Relaxed structures: SiGe

In SiGe, one Ge atom in 18 was replaced by As, Sb or Bi. All runs used one cell of 36 atoms, in which the atoms and the lattice relaxed.

As substituting for Ge in SiGe (P63mc), 1 in 18, relaxed in r2SCAN (VASP):
{"group": "R3m", "cell": {"a": 11.732, "c": 19.292}, "sites": [["As", "3a", 0, 0, 0.277], ["Ge", "3a", 0, 0, 0.6109], ["Ge", "3a", 0, 0, 0.9449], ["Ge", "9b", 0.11, 0.555, 0.1103], ["Ge", "9b", 0.1109, 0.2217, 0.7779], ["Ge", "9b", 0.1111, 0.2222, 0.1114], ["Ge", "18c", 0.0013, 0.3344, 0.6115], ["Si", "3a", 0, 0, 0.07], ["Si", "3a", 0, 0, 0.4036], ["Si", "3a", 0, 0, 0.7358], ["Si", "9b", 0.1068, 0.5534, 0.9028], ["Si", "9b", 0.1108, 0.2216, 0.5687], ["Si", "9b", 0.1108, 0.2216, 0.9027], ["Si", "18c", 0.0007, 0.3335, 0.7363]]}

As substituting for Ge in SiGe (P63mc), 1 in 18, relaxed in PBEsol (GPAW):
{"group": "R3m", "cell": {"a": 11.764, "c": 19.306}, "sites": [["As", "3a", 0, 0, 0.2768], ["Ge", "3a", 0, 0, 0.6108], ["Ge", "3a", 0, 0, 0.945], ["Ge", "9b", 0.1099, 0.555, 0.11], ["Ge", "9b", 0.1108, 0.2216, 0.7778], ["Ge", "9b", 0.1111, 0.2221, 0.1114], ["Ge", "18c", 0.0015, 0.3345, 0.6115], ["Si", "3a", 0, 0, 0.0701], ["Si", "3a", 0, 0, 0.4034], ["Si", "3a", 0, 0, 0.7358], ["Si", "9b", 0.107, 0.5535, 0.903], ["Si", "9b", 0.1107, 0.2214, 0.5686], ["Si", "9b", 0.1108, 0.2215, 0.9027], ["Si", "18c", 0.0009, 0.3336, 0.7364]]}

Sb substituting for Ge in SiGe (P63mc), 1 in 18, relaxed in r2SCAN (VASP):
{"group": "R3m", "cell": {"a": 11.793, "c": 19.361}, "sites": [["Ge", "3a", 0, 0, 0.6113], ["Ge", "3a", 0, 0, 0.9448], ["Ge", "9b", 0.1081, 0.5541, 0.1121], ["Ge", "9b", 0.1094, 0.5547, 0.7758], ["Ge", "9b", 0.111, 0.2219, 0.7778], ["Ge", "18c", 0.0031, 0.3346, 0.6115], ["Sb", "3a", 0, 0, 0.2771], ["Si", "3a", 0, 0, 0.0702], ["Si", "3a", 0, 0, 0.4108], ["Si", "3a", 0, 0, 0.7363], ["Si", "9b", 0.0949, 0.5475, 0.8998], ["Si", "9b", 0.1109, 0.2218, 0.9027], ["Si", "9b", 0.111, 0.2221, 0.57], ["Si", "18c", 0.0009, 0.334, 0.4026]]}

Sb substituting for Ge in SiGe (P63mc), 1 in 18, relaxed in PBEsol (GPAW):
{"group": "R3m", "cell": {"a": 11.816, "c": 19.377}, "sites": [["Ge", "3a", 0, 0, 0.6112], ["Ge", "3a", 0, 0, 0.9449], ["Ge", "9b", 0.108, 0.554, 0.1119], ["Ge", "9b", 0.1097, 0.5548, 0.7758], ["Ge", "9b", 0.1109, 0.2218, 0.7777], ["Ge", "18c", 0.0032, 0.3348, 0.6115], ["Sb", "3a", 0, 0, 0.277], ["Si", "3a", 0, 0, 0.0703], ["Si", "3a", 0, 0, 0.4106], ["Si", "3a", 0, 0, 0.7362], ["Si", "9b", 0.0956, 0.5478, 0.9], ["Si", "9b", 0.1108, 0.2216, 0.9026], ["Si", "9b", 0.111, 0.2219, 0.5699], ["Si", "18c", 0.0008, 0.334, 0.4027]]}

Bi substituting for Ge in SiGe (P63mc), 1 in 18, relaxed in r2SCAN (VASP):
{"group": "R3m", "cell": {"a": 11.812, "c": 19.414}, "sites": [["Bi", "3a", 0, 0, 0.9436], ["Ge", "3a", 0, 0, 0.2782], ["Ge", "3a", 0, 0, 0.6114], ["Ge", "9b", 0.1078, 0.5539, 0.7797], ["Ge", "9b", 0.1085, 0.5542, 0.4418], ["Ge", "9b", 0.1111, 0.2221, 0.4445], ["Ge", "18c", 0.0032, 0.3344, 0.2782], ["Si", "3a", 0, 0, 0.0805], ["Si", "3a", 0, 0, 0.4031], ["Si", "3a", 0, 0, 0.7369], ["Si", "9b", 0.0892, 0.5446, 0.565], ["Si", "9b", 0.1106, 0.5553, 0.9039], ["Si", "9b", 0.111, 0.2219, 0.5693], ["Si", "18c", 0.0012, 0.3339, 0.0691]]}

Bi substituting for Ge in SiGe (P63mc), 1 in 18, relaxed in PBEsol (GPAW):
{"group": "R3m", "cell": {"a": 11.838, "c": 19.428}, "sites": [["Bi", "3a", 0, 0, 0.2769], ["Ge", "3a", 0, 0, 0.6114], ["Ge", "3a", 0, 0, 0.9448], ["Ge", "9b", 0.1075, 0.5538, 0.1129], ["Ge", "9b", 0.1088, 0.5544, 0.775], ["Ge", "9b", 0.111, 0.222, 0.7777], ["Ge", "18c", 0.0035, 0.3347, 0.6115], ["Si", "3a", 0, 0, 0.0703], ["Si", "3a", 0, 0, 0.4138], ["Si", "3a", 0, 0, 0.7364], ["Si", "9b", 0.0896, 0.5448, 0.8985], ["Si", "9b", 0.1107, 0.5554, 0.2373], ["Si", "9b", 0.1109, 0.2217, 0.9026], ["Si", "18c", 0.0012, 0.334, 0.4025]]}
